GaAlB2As4 (Ima2)

This crystal was derived from GaAlB2As4 (Amm2; itself made from AlAs by substitution) by rearranging the B and Ga atoms into a pattern of space group Ima2.

How was it computed?
VASP relaxed the cell in HSE06, with PBE PAW potentials (B, Al, Ga_d, As), a 520 eV cutoff, Gaussian smearing of 0.02 eV, 25% exact exchange screened at 0.2 1/Å, and energies, forces and stresses corrected to twice the k-points along each axis by r2SCAN's change. A copy was also relaxed with r2SCAN (VASP).

Computing times, on virtual CPUs of a shared Intel Xeon server
Method | k-points | One run
HSE06 (VASP) | 2×2×2 | 5.2 min on 8 CPUs
r2SCAN (VASP) | 5×5×5 | 3.4 min on 6 CPUs
TASK (VASP) | 5×5×5 | 27 min on 2 CPUs
TPSSh (VASP) | 2×2×2 | 6.2 min on 4 CPUs
One run is the wall time to compute the 16-atom cell from scratch, at fixed geometry with those k-points, plus any analysis of its bands, orbitals and charges, which differs between methods. Semilocal runs correct the energies, forces and stresses of HSE06 (VASP) and TPSSh (VASP) for a coarse k-mesh, and a single run's time leaves them out.

The HSE06 k-mesh is coarse, which can put its gap about 0.05 eV off.

Where are the atoms?
The crystal is orthorhombic (Ima2). Its primitive cell in extended XYZ format, in Å:
16
Lattice="0 7.4882 0 7.4054 0 0 -3.7027 3.7441 -5.2173" pbc="T T T"
B 3.703 5.589 -2.579
B 0 1.899 -2.579
B 5.554 3.744 -0.035
B 1.851 3.744 -0.035
Ga 0 5.604 -2.627
Ga 3.703 9.373 -2.627
Al 1.851 7.488 -0.008
Al 5.554 7.488 -0.008
As 5.423 5.472 -1.301
As 1.983 5.472 -1.301
As 0 7.596 -4.003
As 3.703 7.38 -4.003
As 3.703 3.932 -3.797
As 0 3.556 -3.797
As 5.686 2.016 -1.301
As 1.72 2.016 -1.301

What does the calculation predict?
Property | HSE06 | r2SCAN
Band gap (eV) | 1.22 | 0.72
Formation energy (eV/atom) | −0.104 | −0.098
Volume per atom (Å³) | 18.08 | 18.20

In HSE06 the gap is direct in this ordered cell; the valence edge is mainly As p; the conduction edge is mainly B s and As s. PBEsol in the program VASP disagrees on the band gap, giving 0.41 eV.

What is known of its stability?
At 0 K, the machine-learned potential PET-OMat-S finds no imaginary vibration at the zone centre. In HSE06 another ordering, of space group Amm2, lies 18 meV/atom lower.